Relaxed structures: NbSe2

One point defect at a time was put into NbSe2: Se vacancy (site 1 of 4); Se vacancy (site 3 of 4). The perfect cell has 36 atoms. Its lattice was held, and the atoms relaxed.

A neutral Se vacancy (site 1 of 4) in NbSe2 (P-6m2), 36-atom cell, relaxed in r2SCAN+D3(BJ) (VASP):
{"group": "P31m", "cell": {"a": 5.99, "c": 25.239}, "sites": [["Nb", "1a", 0, 0, 0.4997], ["Nb", "2b", "1/3", "2/3", 0.4997], ["Nb", "3c", 0, 0.615, 0.9972], ["Nb", "3c", 0, 0.6665, 0.2485], ["Nb", "3c", 0, 0.6676, 0.7508], ["Se", "1a", 0, 0, 0.9599], ["Se", "2b", "1/3", "2/3", 0.0667], ["Se", "2b", "1/3", "2/3", 0.9279], ["Se", "3c", 0, 0.3322, 0.1827], ["Se", "3c", 0, 0.3323, 0.8165], ["Se", "3c", 0, 0.3334, 0.3143], ["Se", "3c", 0, 0.3338, 0.6851], ["Se", "3c", 0, 0.6667, 0.5656], ["Se", "3c", 0, 0.6667, 0.4339]]}

A neutral Se vacancy (site 1 of 4) in NbSe2 (P-6m2), 36-atom cell, relaxed in PBE+D3(BJ) (GPAW):
{"group": "P31m", "cell": {"a": 5.922, "c": 24.458}, "sites": [["Nb", "1a", 0, 0, 0.5002], ["Nb", "2b", "1/3", "2/3", 0.5002], ["Nb", "3c", 0, 0.6212, 0.0027], ["Nb", "3c", 0, 0.6662, 0.7518], ["Nb", "3c", 0, 0.6665, 0.2485], ["Se", "1a", 0, 0, 0.0472], ["Se", "2b", "1/3", "2/3", 0.0743], ["Se", "2b", "1/3", "2/3", 0.9306], ["Se", "3c", 0, 0.3316, 0.18], ["Se", "3c", 0, 0.3319, 0.8203], ["Se", "3c", 0, 0.3335, 0.6831], ["Se", "3c", 0, 0.3336, 0.317], ["Se", "3c", 0, 0.6667, 0.5687], ["Se", "3c", 0, 0.6667, 0.4314]]}

A neutral Se vacancy (site 3 of 4) in NbSe2 (P-6m2), 36-atom cell, relaxed in r2SCAN+D3(BJ) (VASP):
{"group": "P31m", "cell": {"a": 5.99, "c": 25.239}, "sites": [["Nb", "3c", 0, 0.3334, 0.7525], ["Nb", "3c", 0, 0.3337, 0.9992], ["Nb", "3c", 0, 0.3853, 0.2504], ["Nb", "3c", 0, 0.6664, 0.5018], ["Se", "1a", 0, 0, 0.2875], ["Se", "1a", 0, 0, 0.6864], ["Se", "1a", 0, 0, 0.8179], ["Se", "2b", "1/3", "2/3", 0.181], ["Se", "2b", "1/3", "2/3", 0.3199], ["Se", "2b", "1/3", "2/3", 0.6864], ["Se", "2b", "1/3", "2/3", 0.8179], ["Se", "3c", 0, 0.332, 0.4358], ["Se", "3c", 0, 0.3333, 0.5674], ["Se", "3c", 0, 0.6667, 0.9338], ["Se", "3c", 0, 0.6679, 0.0653]]}

A neutral Se vacancy (site 3 of 4) in NbSe2 (P-6m2), 36-atom cell, relaxed in PBE+D3(BJ) (GPAW):
{"group": "P31m", "cell": {"a": 5.922, "c": 24.458}, "sites": [["Nb", "3c", 0, 0.3335, 0.2471], ["Nb", "3c", 0, 0.334, 0.0012], ["Nb", "3c", 0, 0.3806, 0.7503], ["Nb", "3c", 0, 0.666, 0.4981], ["Se", "1a", 0, 0, 0.1791], ["Se", "1a", 0, 0, 0.316], ["Se", "1a", 0, 0, 0.7067], ["Se", "2b", "1/3", "2/3", 0.1791], ["Se", "2b", "1/3", "2/3", 0.316], ["Se", "2b", "1/3", "2/3", 0.6782], ["Se", "2b", "1/3", "2/3", 0.8224], ["Se", "3c", 0, 0.3318, 0.567], ["Se", "3c", 0, 0.3333, 0.4297], ["Se", "3c", 0, 0.6667, 0.0694], ["Se", "3c", 0, 0.6682, 0.9324]]}
